Relaxed structures: Cd3Zn2S5

A uniaxial stress strained Cd3Zn2S5 along [11-20]. Positive strain is tensile. Indices refer to the conventional cell of the ordered crystal (R3m). The atoms and the rest of the lattice relaxed, so that the only stress is the imposed one.

Cd3Zn2S5 (R3m), relaxed in PBE (VASP):
{"group": "R3m", "cell": {"a": 4.045, "c": 50.088}, "sites": [["Cd", "3a", 0, 0, 0.2005], ["Cd", "3a", 0, 0, 0.6044], ["Cd", "3a", 0, 0, 0.7967], ["S", "3a", 0, 0, 0.0499], ["S", "3a", 0, 0, 0.2514], ["S", "3a", 0, 0, 0.444], ["S", "3a", 0, 0, 0.6555], ["S", "3a", 0, 0, 0.8476], ["Zn", "3a", 0, 0, 0.0029], ["Zn", "3a", 0, 0, 0.3971]]}

Cd3Zn2S5 (R3m), -2% uniaxial strain along [11-20], relaxed in PBE (VASP):
{"group": "Cm", "cell": {"a": 7.066, "b": 3.964, "c": 16.958, "beta": 98.68}, "sites": [["Cd", "2a", 0.2054, 0, 0.6095], ["Cd", "2a", 0.3012, 0.5, 0.398], ["Cd", "2a", 0.3974, 0, 0.1862], ["S", "2a", 0.0553, 0.5, 0.6686], ["S", "2a", 0.1514, 0, 0.4577], ["S", "2a", 0.2477, 0.5, 0.2461], ["S", "2a", 0.3432, 0, 0.0338], ["S", "2a", 0.4489, 0.5, 0.8506], ["Zn", "2a", 0.1028, 0.5, 0.8085], ["Zn", "2a", 0.4967, 0.5, 0.991]]}

Cd3Zn2S5 (R3m), -1% uniaxial strain along [11-20], relaxed in PBE (VASP):
{"group": "Cm", "cell": {"a": 7.036, "b": 4.004, "c": 16.908, "beta": 98.33}, "sites": [["Cd", "2a", 0.2044, 0, 0.6097], ["Cd", "2a", 0.3003, 0.5, 0.3982], ["Cd", "2a", 0.3966, 0, 0.1865], ["S", "2a", 0.0557, 0.5, 0.6683], ["S", "2a", 0.1519, 0, 0.4574], ["S", "2a", 0.2482, 0.5, 0.246], ["S", "2a", 0.3438, 0, 0.0336], ["S", "2a", 0.4495, 0.5, 0.8504], ["Zn", "2a", 0.1027, 0.5, 0.8086], ["Zn", "2a", 0.4968, 0.5, 0.9912]]}

Cd3Zn2S5 (R3m), +1% uniaxial strain along [11-20], relaxed in PBE (VASP):
{"group": "Cm", "cell": {"a": 6.975, "b": 4.085, "c": 16.809, "beta": 97.58}, "sites": [["Cd", "2a", 0.1053, 0.5, 0.8129], ["Cd", "2a", 0.2012, 0, 0.6014], ["Cd", "2a", 0.2976, 0.5, 0.39], ["S", "2a", 0.0494, 0, 0.1499], ["S", "2a", 0.1551, 0.5, 0.9665], ["S", "2a", 0.251, 0, 0.7544], ["S", "2a", 0.347, 0.5, 0.543], ["S", "2a", 0.4435, 0, 0.3322], ["Zn", "2a", 0.0028, 0, 0.0085], ["Zn", "2a", 0.397, 0, 0.1913]]}

Cd3Zn2S5 (R3m), +2% uniaxial strain along [11-20], relaxed in PBE (VASP):
{"group": "Cm", "cell": {"a": 6.945, "b": 4.126, "c": 16.758, "beta": 97.18}, "sites": [["Cd", "2a", 0.1063, 0.5, 0.8126], ["Cd", "2a", 0.2021, 0, 0.6011], ["Cd", "2a", 0.2986, 0.5, 0.3898], ["S", "2a", 0.0488, 0, 0.15], ["S", "2a", 0.1545, 0.5, 0.9666], ["S", "2a", 0.2506, 0, 0.7545], ["S", "2a", 0.3465, 0.5, 0.5432], ["S", "2a", 0.4431, 0, 0.3325], ["Zn", "2a", 0.0026, 0, 0.0084], ["Zn", "2a", 0.3968, 0, 0.1912]]}

Cd3Zn2S5 (R3m), +2% uniaxial strain along [11-20], other dimensions held, relaxed in PBE (VASP):
{"group": "Cm", "cell": {"a": 7.006, "b": 4.126, "c": 16.859, "beta": 97.96}, "sites": [["Cd", "2a", 0.1054, 0.5, 0.8124], ["Cd", "2a", 0.2023, 0, 0.601], ["Cd", "2a", 0.2999, 0.5, 0.3898], ["S", "2a", 0.0491, 0, 0.1501], ["S", "2a", 0.1535, 0.5, 0.9664], ["S", "2a", 0.2498, 0, 0.7545], ["S", "2a", 0.3467, 0.5, 0.5432], ["S", "2a", 0.4444, 0, 0.3327], ["Zn", "2a", 0.0017, 0, 0.0085], ["Zn", "2a", 0.3972, 0, 0.1915]]}
